Relaxed structures: CoAuSi2

Films of CoAuSi2 were cut with (010) or (100) faces. Each has the bulk's composition, and bare surfaces. Indices refer to the conventional cell of the ordered crystal (Pmn21). The in-plane lattice was held at the bulk's, and all atoms relaxed.

The (100) surface of CoAuSi2 (Pmn21), 10.5 Å film, relaxed in PBE (VASP):
24
Lattice="5.4831 0 0 0 5.945 0 0 0 21.7768" pbc="T T F"
Si 3.596 5.742 6.217
Au 1.477 0.937 6.531
Si 0.513 3.306 6.666
Co 4.204 1.851 6.887
Si 2.425 2.529 8.225
Au 4.174 4.159 8.18
Si 5.158 0.468 8.27
Co 1.397 4.691 8.335
Co 4.132 1.802 9.896
Si 3.132 5.538 9.936
Au 1.323 1.115 10.079
Si 0.537 3.532 10.056
Si 4.946 0.559 11.721
Au 4.16 4.088 11.698
Si 2.351 2.566 11.841
Co 1.351 4.775 11.881
Co 4.086 1.718 13.442
Si 0.325 3.44 13.507
Au 1.309 1.186 13.597
Si 3.058 5.501 13.551
Co 1.279 4.824 14.89
Si 4.97 0.334 15.111
Au 4.006 3.91 15.246
Si 1.887 2.77 15.56
